Relaxed structures: Zr2Nb3N5

In Zr2Nb3N5, every Nb atom was replaced by Hf, Ta or W. Each began in the structure of Zr2Nb3N5, and the atoms and the lattice relaxed within its symmetry.

Zr2W3N5 (I4/mmm), held on the lattice of Zr2Nb3N5, relaxed in PBEsol (VASP):
{"group": "I4/mmm", "cell": {"a": 3.148, "c": 22.232}, "sites": [["N", "2b", 0, 0, 0.5], ["N", "4e", 0, 0, 0.0938], ["N", "4e", 0, 0, 0.2995], ["W", "2a", 0, 0, 0], ["W", "4e", 0, 0, 0.3983], ["Zr", "4e", 0, 0, 0.1952]]}
